Relaxed structures: Ni2Au3CuSn6

Biaxial strain was applied to Ni2Au3CuSn6 in the (0001) plane. Positive strain is tensile. The atoms and the rest of the lattice relaxed, so that the only stress is the imposed one.

Ni2Au3CuSn6 (P-31m), relaxed in PBEsol (VASP):
{"group": "P-31m", "cell": {"a": 7.155, "c": 5.282}, "sites": [["Au", "1b", 0, 0, 0.5], ["Au", "2d", "1/3", "2/3", 0.5], ["Cu", "1a", 0, 0, 0], ["Ni", "2c", "1/3", "2/3", 0], ["Sn", "6k", 0, 0.3387, 0.7841]]}

Ni2Au3CuSn6 (P-31m), -0.5% biaxial strain in the (0001) plane, relaxed in r2SCAN (VASP):
{"group": "P-31m", "cell": {"a": 7.158, "c": 5.344}, "sites": [["Au", "1b", 0, 0, 0.5], ["Au", "2d", "1/3", "2/3", 0.5], ["Cu", "1a", 0, 0, 0], ["Ni", "2c", "1/3", "2/3", 0], ["Sn", "6k", 0, 0.339, 0.786]]}

Ni2Au3CuSn6 (P-31m), -0.5% biaxial strain in the (0001) plane, relaxed in PBEsol (VASP):
{"group": "P-31m", "cell": {"a": 7.119, "c": 5.309}, "sites": [["Au", "1b", 0, 0, 0.5], ["Au", "2d", "1/3", "2/3", 0.5], ["Cu", "1a", 0, 0, 0], ["Ni", "2c", "1/3", "2/3", 0], ["Sn", "6k", 0, 0.3387, 0.7841]]}

Ni2Au3CuSn6 (P-31m), +0.5% biaxial strain in the (0001) plane, relaxed in r2SCAN (VASP):
{"group": "P-31m", "cell": {"a": 7.23, "c": 5.296}, "sites": [["Au", "1b", 0, 0, 0.5], ["Au", "2d", "1/3", "2/3", 0.5], ["Cu", "1a", 0, 0, 0], ["Ni", "2c", "1/3", "2/3", 0], ["Sn", "6k", 0, 0.3391, 0.7859]]}

Ni2Au3CuSn6 (P-31m), +0.5% biaxial strain in the (0001) plane, relaxed in PBEsol (VASP):
{"group": "P-31m", "cell": {"a": 7.19, "c": 5.258}, "sites": [["Au", "1b", 0, 0, 0.5], ["Au", "2d", "1/3", "2/3", 0.5], ["Cu", "1a", 0, 0, 0], ["Ni", "2c", "1/3", "2/3", 0], ["Sn", "6k", 0, 0.3388, 0.7841]]}

Ni2Au3CuSn6 (P-31m), +1% biaxial strain in the (0001) plane, relaxed in r2SCAN (VASP):
{"group": "P-31m", "cell": {"a": 7.266, "c": 5.275}, "sites": [["Au", "1b", 0, 0, 0.5], ["Au", "2d", "1/3", "2/3", 0.5], ["Cu", "1a", 0, 0, 0], ["Ni", "2c", "1/3", "2/3", 0], ["Sn", "6k", 0, 0.3392, 0.7858]]}

Ni2Au3CuSn6 (P-31m), +1% biaxial strain in the (0001) plane, relaxed in PBEsol (VASP):
{"group": "P-31m", "cell": {"a": 7.226, "c": 5.235}, "sites": [["Au", "1b", 0, 0, 0.5], ["Au", "2d", "1/3", "2/3", 0.5], ["Cu", "1a", 0, 0, 0], ["Ni", "2c", "1/3", "2/3", 0], ["Sn", "6k", 0, 0.339, 0.784]]}

Ni2Au3CuSn6 (P-31m), +1% biaxial strain in the (0001) plane, other dimensions held, relaxed in r2SCAN (VASP):
{"group": "P-31m", "cell": {"a": 7.266, "c": 5.319}, "sites": [["Au", "1b", 0, 0, 0.5], ["Au", "2d", "1/3", "2/3", 0.5], ["Cu", "1a", 0, 0, 0], ["Ni", "2c", "1/3", "2/3", 0], ["Sn", "6k", 0, 0.3393, 0.7859]]}

Ni2Au3CuSn6 (P-31m), +1% biaxial strain in the (0001) plane, other dimensions held, relaxed in PBEsol (VASP):
{"group": "P-31m", "cell": {"a": 7.226, "c": 5.282}, "sites": [["Au", "1b", 0, 0, 0.5], ["Au", "2d", "1/3", "2/3", 0.5], ["Cu", "1a", 0, 0, 0], ["Ni", "2c", "1/3", "2/3", 0], ["Sn", "6k", 0, 0.339, 0.784]]}
